Hexagonal ZrAlSi from first principles

ZrAlSi was modelled from ZrRuSi (P-62m) by replacing Ru by Al.

Method
Quantum ESPRESSO relaxed the cell in PBEsol, with GBRV 1.5 ultrasoft PBEsol pseudopotentials, cutoffs of 50 Ry for the orbitals and 400 Ry for the density, and Gaussian smearing of 0.1 eV. A copy was also relaxed with the machine-learned potential PET-OMat-S and PBE+rVV10L (VASP).

Computing times, on virtual CPUs of a shared server
Method | k-points | One run
PBEsol (Quantum ESPRESSO) | 5×5×8 | 83 s on 2 CPUs
PBE+rVV10L (VASP) | 5×5×8 | not given
rSCAN (VASP) | 5×5×8 | not given
PET-OMat-S | n/a | under 1 s on 1 CPU
One run is the wall time to compute the 9-atom cell from scratch, at fixed geometry with those k-points, plus any analysis of its bands, orbitals and charges, which differs between methods.

The density of states is a broadened average over interpolated bands, and can be 20% or more from the value at the Fermi level itself.

Structure
data_ZrAlSi
_symmetry_space_group_name_H-M 'P-62m'
_symmetry_Int_Tables_number 189
_cell_length_a 6.773
_cell_length_b 6.773
_cell_length_c 3.754
_cell_angle_alpha 90
_cell_angle_beta 90
_cell_angle_gamma 120
loop_
_atom_site_label
_atom_site_fract_x
_atom_site_fract_y
_atom_site_fract_z
Si1 0 0 0.5
Si2 0.3333 0.6667 0
Zr1 0 0.6075 0.5
Al1 0 0.2631 0

Properties
Property | Method and value
Formation energy (eV/atom) | PBEsol gives −0.624, PET-OMat-S gives −0.573, PBE+rVV10L gives −0.586
Volume per atom (Å³) | PBEsol gives 16.57, PET-OMat-S gives 16.99, PBE+rVV10L gives 16.91
Bulk modulus (GPa) | PET-OMat-S gives 115
Density of states at E_F (states/eV per atom) | PBEsol gives 0.60, PBE+rVV10L gives 0.61

It has no band gap in PBEsol, and the states at the Fermi level are mainly Zr d.

Stability
At 0 K, PET-OMat-S finds no imaginary vibration in a supercell of 72 atoms.